Relaxed structures: CsI2

Biaxial strain was applied to CsI2 in the (100) plane. Positive strain is tensile. The atoms and the rest of the lattice relaxed, so that the only stress is the imposed one.

CsI2 (C2/m), -2% biaxial strain in the (100) plane, relaxed in r2SCAN (our DFT code):
{"group": "C2/m", "cell": {"a": 7.39, "b": 7.226, "c": 12.578, "beta": 103.91}, "sites": [["Cs", "4i", 0.1576, 0, 0.2902], ["I", "4i", 0.0644, 0.5, 0.1177], ["I", "4i", 0.2004, 0.5, 0.3864]]}

CsI2 (C2/m), -2% biaxial strain in the (100) plane, relaxed in PBEsol (our DFT code):
{"group": "C2/m", "cell": {"a": 7.22, "b": 7.06, "c": 12.292, "beta": 104.31}, "sites": [["Cs", "4i", 0.1506, 0, 0.2871], ["I", "4i", 0.0638, 0.5, 0.1207], ["I", "4i", 0.1973, 0.5, 0.39]]}

CsI2 (C2/m), -2% biaxial strain in the (100) plane, relaxed in LDA (VASP):
{"group": "C2/m", "cell": {"a": 6.976, "b": 6.82, "c": 12.006, "beta": 104.18}, "sites": [["Cs", "4i", 0.148, 0, 0.282], ["I", "4i", 0.0671, 0.5, 0.1234], ["I", "4i", 0.2004, 0.5, 0.3962]]}

CsI2 (C2/m), -1% biaxial strain in the (100) plane, relaxed in r2SCAN (our DFT code):
{"group": "C2/m", "cell": {"a": 7.377, "b": 7.3, "c": 12.703, "beta": 105.36}, "sites": [["Cs", "4i", 0.1511, 0, 0.2912], ["I", "4i", 0.0612, 0.5, 0.1176], ["I", "4i", 0.1959, 0.5, 0.386]]}

CsI2 (C2/m), -1% biaxial strain in the (100) plane, relaxed in PBEsol (our DFT code):
{"group": "C2/m", "cell": {"a": 7.208, "b": 7.132, "c": 12.416, "beta": 105.5}, "sites": [["Cs", "4i", 0.1489, 0, 0.2886], ["I", "4i", 0.0621, 0.5, 0.1203], ["I", "4i", 0.1968, 0.5, 0.389]]}

CsI2 (C2/m), -1% biaxial strain in the (100) plane, relaxed in LDA (VASP):
{"group": "C2/m", "cell": {"a": 6.966, "b": 6.89, "c": 12.127, "beta": 105.36}, "sites": [["Cs", "4i", 0.1458, 0, 0.283], ["I", "4i", 0.0644, 0.5, 0.1232], ["I", "4i", 0.1997, 0.5, 0.3953]]}

CsI2 (C2/m), +1% biaxial strain in the (100) plane, relaxed in r2SCAN (our DFT code):
{"group": "C2/m", "cell": {"a": 7.382, "b": 7.448, "c": 12.808, "beta": 105.51}, "sites": [["Cs", "4i", 0.1505, 0, 0.2943], ["I", "4i", 0.0597, 0.5, 0.1166], ["I", "4i", 0.1928, 0.5, 0.3841]]}

CsI2 (C2/m), +1% biaxial strain in the (100) plane, relaxed in PBEsol (our DFT code):
{"group": "C2/m", "cell": {"a": 7.212, "b": 7.276, "c": 12.519, "beta": 105.51}, "sites": [["Cs", "4i", 0.1463, 0, 0.2915], ["I", "4i", 0.06, 0.5, 0.1192], ["I", "4i", 0.1909, 0.5, 0.3866]]}

CsI2 (C2/m), +1% biaxial strain in the (100) plane, relaxed in LDA (VASP):
{"group": "C2/m", "cell": {"a": 6.965, "b": 7.029, "c": 12.24, "beta": 105.4}, "sites": [["Cs", "4i", 0.1418, 0, 0.2853], ["I", "4i", 0.0617, 0.5, 0.1222], ["I", "4i", 0.1928, 0.5, 0.393]]}

CsI2 (C2/m), +2% biaxial strain in the (100) plane, relaxed in r2SCAN (our DFT code):
{"group": "C2/m", "cell": {"a": 7.394, "b": 7.521, "c": 12.778, "beta": 104.28}, "sites": [["Cs", "4i", 0.1547, 0, 0.2963], ["I", "4i", 0.0605, 0.5, 0.116], ["I", "4i", 0.1929, 0.5, 0.3828]]}

CsI2 (C2/m), +2% biaxial strain in the (100) plane, relaxed in PBEsol (our DFT code):
{"group": "C2/m", "cell": {"a": 7.224, "b": 7.348, "c": 12.49, "beta": 104.28}, "sites": [["Cs", "4i", 0.1495, 0, 0.2934], ["I", "4i", 0.0605, 0.5, 0.1186], ["I", "4i", 0.1899, 0.5, 0.3854]]}

CsI2 (C2/m), +2% biaxial strain in the (100) plane, relaxed in LDA (VASP):
{"group": "C2/m", "cell": {"a": 6.976, "b": 7.099, "c": 12.221, "beta": 104.24}, "sites": [["Cs", "4i", 0.1465, 0, 0.2868], ["I", "4i", 0.0636, 0.5, 0.1216], ["I", "4i", 0.1935, 0.5, 0.3917]]}

CsI2 (C2/m), +2% biaxial strain in the (100) plane, other dimensions held, relaxed in r2SCAN (our DFT code):
{"group": "C2/m", "cell": {"a": 7.388, "b": 7.521, "c": 13.029, "beta": 106.0}, "sites": [["Cs", "4i", 0.149, 0, 0.2968], ["I", "4i", 0.0576, 0.5, 0.1149], ["I", "4i", 0.1897, 0.5, 0.3805]]}

CsI2 (C2/m), +2% biaxial strain in the (100) plane, other dimensions held, relaxed in PBEsol (our DFT code):
{"group": "C2/m", "cell": {"a": 7.219, "b": 7.348, "c": 12.724, "beta": 105.92}, "sites": [["Cs", "4i", 0.1461, 0, 0.2937], ["I", "4i", 0.0586, 0.5, 0.1175], ["I", "4i", 0.1892, 0.5, 0.3829]]}

CsI2 (C2/m), +2% biaxial strain in the (100) plane, other dimensions held, relaxed in LDA (VASP):
{"group": "C2/m", "cell": {"a": 6.974, "b": 7.099, "c": 12.426, "beta": 105.72}, "sites": [["Cs", "4i", 0.1418, 0, 0.2872], ["I", "4i", 0.0601, 0.5, 0.1208], ["I", "4i", 0.1913, 0.5, 0.3897]]}
